Computed properties of Li3Bi2PS6 (P-3m1)

This crystal was built from Ag3Bi2SbS6 (P3m1; itself made from AgBiS2 by substitution) by replacing Sb by P, then replacing Ag by Cu, then replacing Cu by Li.

GPAW relaxed the cell in PBE, with GPAW's PBE PAW data sets, plane waves to 550 eV, Gaussian smearing of 0.1 eV. That geometry also served for r2SCAN (VASP). A copy was also relaxed with the machine-learned potential SevenNet-l3i5.

Computing times, on virtual CPUs of a shared server
Method | k-points | One run
PBE (GPAW) | 7×7×1 | 72 s on 2 CPUs
r2SCAN (VASP) | 7×7×1 | not given
SevenNet-l3i5 | n/a | 2.1 s on 1 CPU
One run is the wall time to compute the 12-atom cell from scratch, at fixed geometry with those k-points, plus any analysis of its bands, orbitals and charges, which differs between methods.

A machine-learned potential finds that this structure, once disturbed, distorts and gains at least 72 meV per atom. Spin-orbit coupling is left out of the properties listed below, though the crystal holds Bi. The formation energy's elemental references include orthorhombic P and the S8 molecule.

Band gap (eV): PBE gives 0.49, r2SCAN gives 0.62
Formation energy (eV/atom): PBE gives −0.610, SevenNet-l3i5 gives −0.583
Volume per atom (Å³): PBE gives 19.96, SevenNet-l3i5 gives 19.94
Harmonic-mean electron mass (m_e): PBE gives 0.248

In PBE the gap is indirect; the valence edge is mainly S p and P s; the conduction edge is mainly P p, S s and S p.

At 0 K, SevenNet-l3i5 finds it unstable against strain.

data_Li3Bi2PS6
_symmetry_space_group_name_H-M 'P-3m1'
_symmetry_Int_Tables_number 164
_cell_length_a 3.84
_cell_length_b 3.84
_cell_length_c 18.753
_cell_angle_alpha 90
_cell_angle_beta 90
_cell_angle_gamma 120
loop_
_atom_site_label
_atom_site_fract_x
_atom_site_fract_y
_atom_site_fract_z
S1 0.3333 0.6667 0.4193
S2 0 0 0.2346
S3 0.6667 0.3333 0.07
Li1 0 0 0.5
Li2 0.3333 0.6667 0.155
P1 0 0 0
Bi1 0.6667 0.3333 0.327